Relaxed structures: DyFe4Cu3O12

In DyFe4Cu3O12, one Fe atom in 8 was replaced by Ru or Re. All runs used one cell of 40 atoms, in which the atoms and the lattice relaxed.

DyFe4Cu3O12 (Im-3), spin-polarized, relaxed in HSE06:
{"group": "Im-3", "cell": {"a": 7.11}, "sites": [["Cu", "6b", 0, 0, 0.5], ["Dy", "2a", 0, 0, 0], ["Fe", "8c", 0.25, 0.25, 0.25], ["O", "24g", 0, 0.3065, 0.1732]]}

Re substituting for Fe in DyFe4Cu3O12 (Im-3), 1 in 8, spin-polarized, relaxed in PBEsol:
{"group": "R-3", "cell": {"a": 10.089, "c": 12.441}, "sites": [["Cu", "18f", 0.0048, 0.5037, 0.2474], ["Dy", "6c", 0, 0, 0.2604], ["Fe", "3b", 0, 0, 0.5], ["Fe", "9d", 0, 0.5, 0.5], ["Fe", "9e", 0, 0.5, 0], ["O", "18f", 0.0182, 0.857, 0.9089], ["O", "18f", 0.0207, 0.861, 0.4099], ["O", "18f", 0.0407, 0.7831, 0.2096], ["O", "18f", 0.0418, 0.782, 0.7085], ["Re", "3a", 0, 0, 0]]}

Re substituting for Fe in DyFe4Cu3O12 (Im-3), 1 in 8, spin-polarized, relaxed in HSE06:
{"group": "R-3", "cell": {"a": 10.193, "c": 12.526}, "sites": [["Cu", "18f", 0.0068, 0.5046, 0.247], ["Dy", "6c", 0, 0, 0.2621], ["Fe", "3b", 0, 0, 0.5], ["Fe", "9d", 0, 0.5, 0.5], ["Fe", "9e", 0, 0.5, 0], ["O", "18f", 0.0199, 0.8606, 0.9117], ["O", "18f", 0.0237, 0.8615, 0.4094], ["O", "18f", 0.0402, 0.7813, 0.7089], ["O", "18f", 0.0425, 0.7858, 0.2131], ["Re", "3a", 0, 0, 0]]}
